Relaxed structures: CdZn5P4

In CdZn5P4, every P atom was replaced by As or Sb. Each began in the structure of CdZn5P4, and the atoms and the lattice relaxed within its symmetry.

CdZn5As4 (P-42m), held on the lattice of CdZn5P4, relaxed in PBEsol (VASP):
{"group": "P-42m", "cell": {"a": 5.759, "c": 5.629}, "sites": [["As", "4n", 0.2359, 0.2359, 0.2505], ["Cd", "1d", 0.5, 0.5, 0], ["Zn", "1c", 0, 0, 0.5], ["Zn", "2e", 0, 0.5, 0], ["Zn", "2f", 0, 0.5, 0.5]]}
